Relaxed structures: RbInMo2O8

One point defect at a time was put into RbInMo2O8: O vacancy (3-fold site); Mo vacancy; Rb interstitial. The perfect cell has 36 atoms. Its lattice was held, and the atoms relaxed.

RbInMo2O8 (P-3m1), relaxed in r2SCAN:
{"group": "P-3m1", "cell": {"a": 5.855, "c": 7.597}, "sites": [["In", "1b", 0, 0, 0.5], ["Mo", "2d", "1/3", "2/3", 0.7439], ["O", "2d", "1/3", "2/3", 0.9703], ["O", "6i", 0.1667, 0.3334, 0.6708], ["Rb", "1a", 0, 0, 0]]}

RbInMo2O8 (P-3m1), relaxed in PBEsol:
{"group": "P-3m1", "cell": {"a": 5.852, "c": 7.617}, "sites": [["In", "1b", 0, 0, 0.5], ["Mo", "2d", "1/3", "2/3", 0.2569], ["O", "2d", "1/3", "2/3", 0.031], ["O", "6i", 0.1664, 0.3328, 0.3291], ["Rb", "1a", 0, 0, 0]]}

RbInMo2O8 (P-3m1), relaxed in r2SCAN+rVV10:
{"group": "P-3m1", "cell": {"a": 5.832, "c": 7.441}, "sites": [["In", "1b", 0, 0, 0.5], ["Mo", "2d", "1/3", "2/3", 0.75], ["O", "2d", "1/3", "2/3", 0.9813], ["O", "6i", 0.1665, 0.3329, 0.6745], ["Rb", "1a", 0, 0, 0]]}

A neutral O vacancy (3-fold site) in RbInMo2O8 (P-3m1), 36-atom cell, relaxed in r2SCAN:
35
Lattice="5.8549 0 7.5966 -2.9275 5.0705 7.5966 -2.9275 -5.0705 7.5966" pbc="T T T"
In 0 -0.008 3.786
O 1.579 0.808 4.938
O 0.061 -1.68 5.09
O -1.41 0.789 5.195
Rb 0.224 0.112 7.557
O 2.949 -1.668 7.809
O 0.04 3.312 7.817
Mo 2.926 -1.721 9.527
Mo 0.005 3.38 9.536
Mo -3.217 -1.518 9.87
O -1.452 4.307 10.022
O 1.404 -0.933 10.06
O 4.356 -0.836 10.122
O -0.025 1.699 10.135
O -3.256 -3.224 10.299
O -1.736 -0.682 10.311
In 0.029 -0.01 11.406
O 1.601 -4.286 12.409
O 0.099 -1.746 12.621
O -1.432 0.839 12.724
O 1.505 0.793 12.709
O -4.354 0.877 12.737
O 2.968 3.313 12.706
Mo 0.166 -3.477 13.055
Mo 2.96 1.641 13.297
Mo -2.885 1.711 13.273
O 0.224 -3.591 14.774
O -2.883 1.733 14.997
O 2.925 1.708 15.014
Rb -0.162 0.019 15.113
Rb 2.841 5.002 15.13
O 2.281 -1.308 15.818
O -1.416 -0.908 17.642
O 0.088 1.647 17.603
In 0.318 -0.18 18.815

A neutral O vacancy (3-fold site) in RbInMo2O8 (P-3m1), 36-atom cell, relaxed in PBEsol:
35
Lattice="5.8524 0 7.6172 -2.9262 5.0683 7.6172 -2.9262 -5.0683 7.6172" pbc="T T T"
In 0.002 -0.017 3.793
O 1.597 0.801 4.922
O 0.072 -1.676 5.11
O -1.387 0.783 5.219
Rb 0.309 0.161 7.547
O 2.957 -1.651 7.834
O 0.051 3.296 7.842
Mo 2.915 -1.711 9.555
Mo -0.002 3.379 9.563
Mo -3.247 -1.504 9.941
O -1.472 4.301 10.027
O 1.385 -0.923 10.068
O 4.342 -0.829 10.159
O -0.025 1.699 10.167
O -3.279 -3.211 10.354
O -1.763 -0.673 10.371
In 0.032 -0.008 11.436
O 1.622 -4.289 12.43
O 0.113 -1.748 12.645
O 1.513 0.768 12.746
O 2.961 3.296 12.731
O -1.423 0.833 12.76
O -4.348 0.875 12.794
Mo 0.182 -3.481 13.067
Mo 2.966 1.627 13.326
Mo -2.873 1.71 13.313
O 0.231 -3.609 14.787
O -2.847 1.731 15.037
O 2.925 1.712 15.044
Rb 2.802 4.926 15.146
Rb -0.181 0.036 15.158
O 2.222 -1.275 15.918
O 0.073 1.653 17.643
O -1.431 -0.895 17.691
In 0.325 -0.177 18.866

A neutral O vacancy (3-fold site) in RbInMo2O8 (P-3m1), 36-atom cell, relaxed in r2SCAN+rVV10:
35
Lattice="5.8323 0 7.4411 -2.9161 5.0509 7.4411 -2.9161 -5.0509 7.4411" pbc="T T T"
In -0.004 -0.006 3.709
O 1.558 0.81 4.868
O 0.051 -1.661 5.025
O -1.419 0.794 5.102
Rb 5.759 -0.008 7.394
Rb 0.178 0.094 7.417
O 2.932 -1.681 7.567
O 0.048 3.313 7.585
Mo 2.92 -1.727 9.286
Mo 0.008 3.369 9.306
Mo -3.187 -1.519 9.605
O 1.406 -0.938 9.835
O -1.443 4.297 9.8
O 4.349 -0.842 9.881
O -0.026 1.687 9.898
O -3.237 -3.221 10.043
O -1.706 -0.688 10.054
In 0.036 -0.011 11.172
O 1.59 -4.269 12.176
O 0.096 -1.732 12.394
O -1.441 0.836 12.466
O 1.482 0.809 12.488
O -4.354 0.885 12.495
O 2.956 3.321 12.486
Mo 0.16 -3.463 12.831
Mo -2.882 1.706 13.038
Mo 2.942 1.649 13.076
O 0.22 -3.575 14.551
Rb -0.166 -0.006 14.803
O -2.878 1.71 14.763
O 2.928 1.707 14.795
O 2.312 -1.32 15.39
O 0.093 1.625 17.216
O -1.402 -0.913 17.27
In 0.332 -0.19 18.422

A neutral Mo vacancy in RbInMo2O8 (P-3m1), 36-atom cell, spin-polarized, relaxed in r2SCAN:
{"group": "R3", "cell": {"a": 10.141, "c": 22.79}, "sites": [["In", "9b", 0.0118, 0.6685, 0.1694], ["Mo", "3a", 0, 0, 0.2494], ["Mo", "3a", 0, 0, 0.9149], ["Mo", "9b", 0.0048, 0.3348, 0.7556], ["O", "3a", 0, 0, 0.3246], ["O", "3a", 0, 0, 0.6133], ["O", "3a", 0, 0, 0.99], ["O", "9b", 0.0071, 0.5027, 0.452], ["O", "9b", 0.0102, 0.5022, 0.1126], ["O", "9b", 0.012, 0.3194, 0.6805], ["O", "9b", 0.0137, 0.5106, 0.7726], ["O", "9b", 0.015, 0.8397, 0.2261], ["O", "9b", 0.1573, 0.1148, 0.5484], ["O", "9b", 0.1745, 0.6851, 0.5585], ["Rb", "9b", 0.0015, 0.6888, 0.6667]]}

A neutral Mo vacancy in RbInMo2O8 (P-3m1), 36-atom cell, spin-polarized, relaxed in PBEsol:
{"group": "R3", "cell": {"a": 10.137, "c": 22.852}, "sites": [["In", "9b", 0.0171, 0.668, 0.1697], ["Mo", "3a", 0, 0, 0.2472], ["Mo", "3a", 0, 0, 0.9141], ["Mo", "9b", 0.0074, 0.3345, 0.7565], ["O", "3a", 0, 0, 0.3222], ["O", "3a", 0, 0, 0.618], ["O", "3a", 0, 0, 0.989], ["O", "9b", 0.0019, 0.5035, 0.7735], ["O", "9b", 0.0112, 0.3649, 0.3484], ["O", "9b", 0.0249, 0.8442, 0.225], ["O", "9b", 0.1229, 0.1157, 0.5464], ["O", "9b", 0.1665, 0.3365, 0.4445], ["O", "9b", 0.1676, 0.8317, 0.7877], ["O", "9b", 0.1734, 0.685, 0.5584], ["Rb", "9b", 0.0322, 0.6679, 0.3327]]}

A neutral Mo vacancy in RbInMo2O8 (P-3m1), 36-atom cell, spin-polarized, relaxed in r2SCAN+rVV10:
{"group": "R3", "cell": {"a": 10.102, "c": 22.323}, "sites": [["In", "9b", 0.0136, 0.6682, 0.1698], ["Mo", "3a", 0, 0, 0.2511], ["Mo", "3a", 0, 0, 0.9169], ["Mo", "9b", 0.0058, 0.3358, 0.7541], ["O", "3a", 0, 0, 0.3279], ["O", "3a", 0, 0, 0.6164], ["O", "3a", 0, 0, 0.9936], ["O", "9b", 0.0076, 0.5034, 0.4517], ["O", "9b", 0.0111, 0.5022, 0.1114], ["O", "9b", 0.0134, 0.3199, 0.6775], ["O", "9b", 0.0147, 0.5122, 0.7713], ["O", "9b", 0.0172, 0.8403, 0.2273], ["O", "9b", 0.1533, 0.1088, 0.5481], ["O", "9b", 0.1753, 0.6876, 0.5598], ["Rb", "9b", 0.0254, 0.6667, 0.3334]]}

A neutral Rb interstitial in RbInMo2O8 (P-3m1), 36-atom cell, spin-polarized, relaxed in r2SCAN:
{"group": "R3", "cell": {"a": 10.141, "c": 22.79}, "sites": [["In", "9b", 0.0011, 0.3338, 0.4991], ["Mo", "3a", 0, 0, 0.085], ["Mo", "3a", 0, 0, 0.4176], ["Mo", "3a", 0, 0, 0.7462], ["Mo", "9b", 0.0053, 0.6718, 0.2493], ["O", "3a", 0, 0, 0.0089], ["O", "3a", 0, 0, 0.342], ["O", "3a", 0, 0, 0.6706], ["O", "9b", 0.0004, 0.658, 0.9915], ["O", "9b", 0.0011, 0.4963, 0.8899], ["O", "9b", 0.002, 0.1677, 0.4421], ["O", "9b", 0.0053, 0.5035, 0.5584], ["O", "9b", 0.1652, 0.0004, 0.7746], ["O", "9b", 0.1678, 0.0026, 0.1092], ["O", "9b", 0.1688, 0.8302, 0.5587], ["Rb", "3a", 0, 0, 0.8919], ["Rb", "9b", 0.0042, 0.3424, 0.0004]]}

A neutral Rb interstitial in RbInMo2O8 (P-3m1), 36-atom cell, spin-polarized, relaxed in PBEsol:
{"group": "R3", "cell": {"a": 10.137, "c": 22.852}, "sites": [["In", "9b", 0.0004, 0.3336, 0.499], ["Mo", "3a", 0, 0, 0.0843], ["Mo", "3a", 0, 0, 0.4177], ["Mo", "3a", 0, 0, 0.7467], ["Mo", "9b", 0.0046, 0.671, 0.2493], ["O", "3a", 0, 0, 0.0083], ["O", "3a", 0, 0, 0.3422], ["O", "3a", 0, 0, 0.6712], ["O", "9b", 0.0004, 0.497, 0.8897], ["O", "9b", 0.001, 0.6572, 0.9913], ["O", "9b", 0.003, 0.1686, 0.4419], ["O", "9b", 0.0061, 0.5035, 0.5589], ["O", "9b", 0.1655, 0.0007, 0.7746], ["O", "9b", 0.1682, 0.4984, 0.7751], ["O", "9b", 0.1692, 0.3392, 0.5594], ["Rb", "3a", 0, 0, 0.8922], ["Rb", "9b", 0.0052, 0.3464, 0.0004]]}

A neutral Rb interstitial in RbInMo2O8 (P-3m1), 36-atom cell, spin-polarized, relaxed in r2SCAN+rVV10:
{"group": "R3", "cell": {"a": 10.102, "c": 22.323}, "sites": [["In", "9b", 0.0021, 0.3339, 0.4992], ["Mo", "3a", 0, 0, 0.0844], ["Mo", "3a", 0, 0, 0.4154], ["Mo", "3a", 0, 0, 0.7433], ["Mo", "9b", 0.0004, 0.6613, 0.9181], ["O", "3a", 0, 0, 0.0067], ["O", "3a", 0, 0, 0.3382], ["O", "3a", 0, 0, 0.666], ["O", "9b", 0.0042, 0.4973, 0.8913], ["O", "9b", 0.0058, 0.5034, 0.5598], ["O", "9b", 0.0091, 0.6741, 0.3287], ["O", "9b", 0.1661, 0.002, 0.7729], ["O", "9b", 0.1669, 0.4993, 0.1075], ["O", "9b", 0.1683, 0.83, 0.5595], ["O", "9b", 0.1691, 0.497, 0.7755], ["Rb", "3a", 0, 0, 0.8891], ["Rb", "9b", 0.0019, 0.3306, 0.3337]]}
